Crystal record: BeWO4 (F-43m)

This crystal was modelled from BeSO4 (I-4) by replacing S by W.

Method
The geometry is from PBEsol (Quantum ESPRESSO, 50 Ry cutoff) under symmetry constraints. Single-point runs followed with the hybrid HSE03 (VASP). Values from the machine-learned potential SevenNet-0 and SCAN (VASP) follow a separate relaxation.

Computing times, on virtual CPUs of a shared server
Method | k-points | One run
PBEsol (Quantum ESPRESSO) | 7×7×7 | 2 min on 1 CPU
SCAN (VASP) | 7×7×7 | not given
HSE03 (VASP) | 4×4×4 | not given
SevenNet-0 | n/a | under 1 s on 1 CPU
One run is the wall time to compute the 6-atom cell from scratch, at fixed geometry with those k-points, plus any analysis of its bands, orbitals and charges, which differs between methods.

Spin-orbit coupling is left out of the properties listed below, though the crystal holds W.

Properties
Band gap (eV): PBEsol gives 4.67, HSE03 gives 5.78, SCAN gives 5.13
Formation energy (eV/atom): PBEsol gives −2.351, SCAN gives −2.502
Volume per atom (Å³): PBEsol gives 20.01, SevenNet-0 gives 20.71, SCAN gives 19.84
Bulk modulus (GPa): PBEsol gives 88, SevenNet-0 gives 77
Harmonic-mean electron mass (m_e): PBEsol gives 2.905, SCAN gives 2.811
Shear modulus (GPa): PBEsol gives 28, SevenNet-0 gives 25
Debye temperature from elasticity (K): PBEsol gives 348, SevenNet-0 gives 331
Highest TO phonon at Γ (cm⁻¹): PBEsol gives 1084, SevenNet-0 gives 1034

In PBEsol the gap is indirect; the valence edge is mainly O p; the conduction edge is mainly W d and O p.

Stability
At 0 K, PBEsol finds no imaginary vibration at the zone centre, though SevenNet-0 finds it unstable, with imaginary vibration at the zone centre (down to 37i cm⁻¹).

Structure
Cubic, F-43m (No. 216), with a = 7.831 Å
Be 4d (1/4, 1/4, 3/4)
O 16e (0.131, 0.131, 0.869)
W 4a (0, 0, 0)

Be has 4 O at 1.61 Å; W has 4 O at 1.78 Å.